Relaxed structures: ScInN2

Films of ScInN2 with (010) faces were cut to different thicknesses. Each has the bulk's composition, and bare surfaces. Indices refer to the conventional cell of the ordered crystal (C2/m). On the cubic axes of the simpler crystal in which Sc and In aren't told apart, (010) is of the type {110}. The in-plane lattice was held at the bulk's, and all atoms relaxed.

ScInN2 (C2/m), relaxed in LDA (VASP):
{"group": "C2/m", "cell": {"a": 10.617, "b": 3.211, "c": 5.525, "beta": 99.17}, "sites": [["In", "4i", 0.1257, 0, 0.3712], ["N", "2a", 0, 0, 0], ["N", "2d", 0, 0.5, 0.5], ["N", "4i", 0.2463, 0, 0.7621], ["Sc", "4i", 0.1244, 0.5, 0.8733]]}

The (010) surface of ScInN2 (C2/m), 4.8 Å film, relaxed in LDA (VASP):
24
Lattice="5.525 -0.0001 0 -1.692 10.4815 0 0 0 16.2108" pbc="T T F"
N 2.763 0 6.537
N 0.951 2.615 6.539
In 2.796 3.946 6.457
In 1.037 6.536 6.457
N 2.882 7.866 6.539
Sc 4.555 1.288 6.622
Sc -0.722 9.193 6.622
N -0.846 5.241 6.665
N 0 0 8.105
In 1.855 1.324 8.105
N 3.93 2.532 8.105
Sc 0.126 3.93 8.105
N 1.917 5.241 8.105
Sc 3.707 6.552 8.105
N -0.097 7.95 8.105
In 1.978 9.158 8.105
N -0.846 5.241 9.546
Sc 4.555 1.288 9.588
Sc -0.722 9.193 9.588
N 2.763 0 9.674
N 0.951 2.615 9.672
N 2.882 7.866 9.672
In 2.796 3.946 9.754
In 1.037 6.536 9.754

The (010) surface of ScInN2 (C2/m), 6.4 Å film, relaxed in LDA (VASP):
32
Lattice="5.525 -0.0001 0 -1.692 10.4815 0 0 0 17.8162" pbc="T T F"
N 2.763 0 6.465
Sc 4.554 1.283 6.639
N 0.953 2.701 6.554
In 2.828 3.95 6.587
In 1.005 6.532 6.587
N 2.88 7.781 6.554
Sc -0.72 9.198 6.639
N -0.846 5.241 6.7
In 1.85 1.312 7.934
In 1.983 9.169 7.934
N 0 0 7.955
N 3.842 2.576 8.019
Sc 0.109 3.919 8.007
Sc 3.724 6.563 8.007
N -0.009 7.905 8.019
N 1.917 5.241 8.16
N 2.763 0 9.656
Sc 4.57 1.322 9.81
N 0.837 2.665 9.797
N 2.996 7.817 9.797
Sc -0.737 9.159 9.81
In 2.829 3.928 9.882
N -0.846 5.241 9.862
In 1.004 6.553 9.882
N 0 0 11.116
In 1.851 1.291 11.23
Sc 0.126 3.958 11.177
Sc 3.708 6.524 11.177
In 1.982 9.191 11.23
N 3.726 2.54 11.263
N 0.107 7.941 11.263
N 1.917 5.241 11.351

The (010) surface of ScInN2 (C2/m), 8.0 Å film, relaxed in LDA (VASP):
40
Lattice="5.525 -0.0001 0 -1.692 10.4815 0 0 0 19.4216" pbc="T T F"
N 2.763 0 6.516
In 2.809 3.932 6.491
In 1.024 6.549 6.491
N 0.935 2.649 6.552
N 2.898 7.832 6.552
Sc 4.576 1.299 6.659
N -0.846 5.241 6.661
Sc -0.743 9.183 6.659
In 1.86 1.311 8.018
Sc 0.116 3.949 8.048
Sc 3.717 6.532 8.048
In 1.973 9.171 8.018
N 0 0 8.066
N 3.878 2.565 8.075
N 1.917 5.241 8.09
N -0.045 7.916 8.075
N 2.763 0 9.711
Sc 4.638 1.323 9.711
N 0.957 2.627 9.711
In 2.86 3.914 9.711
N -0.846 5.241 9.711
In 0.973 6.568 9.711
N 2.876 7.855 9.711
Sc -0.805 9.159 9.711
N 3.878 2.565 11.346
N 1.917 5.241 11.332
N -0.045 7.916 11.346
N 0 0 11.356
In 1.86 1.311 11.404
Sc 0.116 3.949 11.374
Sc 3.717 6.532 11.374
In 1.973 9.171 11.404
Sc 4.576 1.299 12.763
N -0.846 5.241 12.761
Sc -0.743 9.183 12.763
N 2.763 0 12.906
N 0.935 2.649 12.869
In 2.809 3.932 12.931
In 1.024 6.549 12.931
N 2.898 7.832 12.869
